Relaxed structures: Al3Ni2

The amount of Cu in Al3Ni2 was varied, by putting it in place of one Ni atom in cells of 35, 20 and 10 atoms. In each cell the atoms and the lattice relaxed.

Al3Ni2 (R-3m), relaxed in PBEsol (VASP):
{"group": "R-3m", "cell": {"a": 2.744, "c": 30.71}, "sites": [["Al", "3b", 0, 0, 0.5], ["Al", "6c", 0, 0, 0.0904], ["Ni", "6c", 0, 0, 0.302]]}

Cu substituting for Ni in Al3Ni2 (R-3m), 7.14% Cu, relaxed in PBEsol (VASP):
{"group": "R3", "cell": {"a": 7.275, "c": 30.699}, "sites": [["Al", "3a", 0, 0, 0.0903], ["Al", "3a", 0, 0, 0.4994], ["Al", "3a", 0, 0, 0.9087], ["Al", "9b", 0.0452, 0.2376, 0.5759], ["Al", "9b", 0.048, 0.2379, 0.1666], ["Al", "9b", 0.0511, 0.2387, 0.758], ["Al", "9b", 0.1422, 0.7149, 0.4999], ["Al", "9b", 0.1424, 0.7141, 0.9094], ["Al", "9b", 0.1448, 0.7146, 0.0896], ["Cu", "3a", 0, 0, 0.3062], ["Ni", "3a", 0, 0, 0.6984], ["Ni", "9b", 0.0467, 0.2349, 0.9683], ["Ni", "9b", 0.0519, 0.2544, 0.3649], ["Ni", "9b", 0.1411, 0.7079, 0.3018], ["Ni", "9b", 0.1427, 0.7133, 0.6979]]}

Cu substituting for Ni in Al3Ni2 (R-3m), 12.5% Cu, relaxed in PBEsol (VASP):
{"group": "R3m", "cell": {"a": 5.503, "c": 30.697}, "sites": [["Al", "3a", 0, 0, 0.0923], ["Al", "3a", 0, 0, 0.4992], ["Al", "3a", 0, 0, 0.9094], ["Al", "9b", 0, 0.5, 0.0902], ["Al", "9b", 0.0012, 0.5006, 0.5], ["Al", "9b", 0.1667, 0.3335, 0.2419], ["Cu", "3a", 0, 0, 0.3053], ["Ni", "3a", 0, 0, 0.6977], ["Ni", "9b", 0.0031, 0.5015, 0.3015], ["Ni", "9b", 0.0135, 0.5068, 0.6985]]}

Cu substituting for Ni in Al3Ni2 (R-3m), 25% Cu, relaxed in PBEsol (VASP):
10
Lattice="1.3759 2.3832 0 -1.3759 2.3832 0 1.3759 -0.7944 20.5897" pbc="T T T"
Ni 0 3.178 0.98
Al 1.376 2.383 2.794
Al 0 1.589 5.12
Al 0 3.178 7.448
Ni 1.376 2.383 9.259
Cu 0 1.589 11.187
Al 1.376 0.794 13.175
Al 1.376 2.383 15.504
Al 0 1.589 17.832
Ni 1.376 0.794 19.651
